Relaxed structures: PtPd5As

One point defect at a time was put into PtPd5As: As-on-Pd antisite (12-fold site); Pd vacancy (11-fold site). The perfect cell has 28 atoms. Its lattice was held, and the atoms relaxed.

A neutral As-on-Pd antisite (12-fold site) in PtPd5As (P4/mmm), 28-atom cell, relaxed in r2SCAN:
{"group": "I4/mmm", "cell": {"a": 7.9, "c": 14.034}, "sites": [["As", "2a", 0, 0, 0], ["As", "4d", 0, 0.5, 0.25], ["As", "4e", 0, 0, 0.2597], ["Pd", "2b", 0, 0, 0.5], ["Pd", "4c", 0, 0.5, 0], ["Pd", "16n", 0, 0.2489, 0.1503], ["Pd", "16n", 0, 0.2521, 0.3615], ["Pt", "8h", 0.235, 0.235, 0]]}

A neutral As-on-Pd antisite (12-fold site) in PtPd5As (P4/mmm), 28-atom cell, relaxed in PBEsol:
{"group": "I4/mmm", "cell": {"a": 7.851, "c": 13.9}, "sites": [["As", "2a", 0, 0, 0], ["As", "4d", 0, 0.5, 0.25], ["As", "4e", 0, 0, 0.2566], ["Pd", "2b", 0, 0, 0.5], ["Pd", "4c", 0, 0.5, 0], ["Pd", "16n", 0, 0.2496, 0.1479], ["Pd", "16n", 0, 0.2514, 0.3604], ["Pt", "8h", 0.2395, 0.2395, 0]]}

A neutral Pd vacancy (11-fold site) in PtPd5As (P4/mmm), 28-atom cell, relaxed in r2SCAN:
27
Lattice="0 7.9002 0 -7.9002 0 0 3.9501 3.9501 7.0169" pbc="T T T"
Pd 0 0.045 0.02
Pt -5.941 1.975 0.005
Pt -1.959 1.975 0.005
Pd -3.95 3.946 0.01
Pd 0 3.905 0.02
Pt -5.945 5.925 0.012
Pt -1.955 5.925 0.012
Pd -3.95 7.904 0.01
Pd -3.95 1.975 1.996
Pd -5.974 3.9 2.014
Pd -1.926 3.9 2.014
Pd -3.95 5.925 2.012
Pd 0 5.925 2.026
Pd -5.974 7.951 2.014
Pd -1.926 7.951 2.014
As -3.95 3.942 3.491
As 0 3.912 3.499
As -3.95 7.909 3.491
As 0 7.938 3.499
Pd -1.976 3.949 5.001
Pd 1.976 3.949 5.001
Pd -3.95 5.925 4.993
Pd 0 5.925 4.964
Pd -1.976 7.901 5.001
Pd 1.976 7.901 5.001
Pd -3.95 9.875 5.009
Pd 0 9.875 5.026

A neutral Pd vacancy (11-fold site) in PtPd5As (P4/mmm), 28-atom cell, relaxed in PBEsol:
27
Lattice="0 7.8505 0 -7.8505 0 0 3.9253 3.9253 6.95" pbc="T T T"
Pd -3.925 0.007 0.009
Pd 0 0.043 0.021
Pt -5.904 1.963 0.005
Pt -1.946 1.963 0.005
Pd -3.925 3.918 0.009
Pd 0 3.883 0.021
Pt -5.909 5.888 0.012
Pt -1.941 5.888 0.012
Pd -3.925 1.963 1.974
Pd -5.929 3.884 1.987
Pd -1.922 3.884 1.987
Pd -3.925 5.888 1.988
Pd 0 5.888 2.006
Pd -5.929 7.891 1.987
Pd -1.922 7.891 1.987
As -3.925 3.917 3.46
As 0 3.87 3.457
As -3.925 7.858 3.46
As 0 7.905 3.457
Pd 0 5.888 4.914
Pd -1.962 3.925 4.958
Pd 1.962 3.925 4.958
Pd -3.925 5.888 4.952
Pd -1.962 7.851 4.958
Pd 1.962 7.851 4.958
Pd -3.925 9.813 4.966
Pd 0 9.813 4.997
